Computed properties of ScAu8Ag2 (C2/m)

The starting structure is a calculated one from the Alexandria database (agm003530006).

We optimised the atoms and lattice with plane-wave r2SCAN in our DFT code, keeping the symmetry. We then ran the hybrid HSE06 (our DFT code) on the result. For comparison we relaxed it with PBEsol (our DFT code) and the machine-learned potential PET-MAD-S 1.6.

Computing times, on virtual CPUs of a shared AMD EPYC server
Method | k-points | One run
r2SCAN (our DFT code) | 8×5×8 | 1.7 min on 2 CPUs
r2SCAN (VASP) | 8×5×8 | not given
PBEsol (our DFT code) | 8×5×8 | 1.8 min on 1 CPU
MVS (VASP) | 8×5×8 | not given
r2SCAN+D3(BJ) (our DFT code) | 8×5×8 | 57 s on 2 CPUs
HSE06 (our DFT code) | 8×5×8 | 76 s on 16 CPUs
PET-MAD-S 1.6 | n/a | under 1 s on 1 CPU
One run is the wall time to compute the 11-atom cell from scratch, at fixed geometry with those k-points, plus any analysis of its bands, orbitals and charges, which differs between methods.

HSE06 tends to make a metal's bands too wide and its moments too large, so a GGA is often nearer to measurement. The density of states is a broadened average over interpolated bands, and can be 20% or more from the value at the Fermi level itself.

The crystal is monoclinic (C2/m). Its primitive cell in fractional coordinates:
a, b, c = 4.105, 6.546, 7.759 Å; α, β, γ = 104.88°, 105.34°, 90°
Sc 0 0 0
Ag 0.2759 0.3669 0.5517
Ag 0.7241 0.6331 0.4483
Au 0.0919 0.4491 0.1839
Au 0.9081 0.5509 0.8161
Au 0.1811 0.9139 0.3622
Au 0.8189 0.0861 0.6378
Au 0.3637 0.819 0.7273
Au 0.6363 0.181 0.2727
Au 0.4557 0.2709 0.9114
Au 0.5443 0.7291 0.0886

At 0 K, PBEsol finds no imaginary vibration at the zone centre.

Formation energy (eV/atom): r2SCAN gives −0.292, PBEsol gives −0.281, PET-MAD-S 1.6 gives −0.273
Volume per atom (Å³): r2SCAN gives 17.62, PBEsol gives 17.07, PET-MAD-S 1.6 gives 17.81
Bulk modulus (GPa): PBEsol gives 154, PET-MAD-S 1.6 gives 107
Density of states within 0.4 eV of E_F (states/eV per atom): r2SCAN gives 0.27, HSE06 gives 0.23, PBEsol gives 0.29
Shear modulus (GPa): PBEsol gives 42, PET-MAD-S 1.6 gives 25
Debye temperature from elasticity (K): PBEsol gives 209, PET-MAD-S 1.6 gives 164

It has no band gap in r2SCAN. It has none in HSE06 either.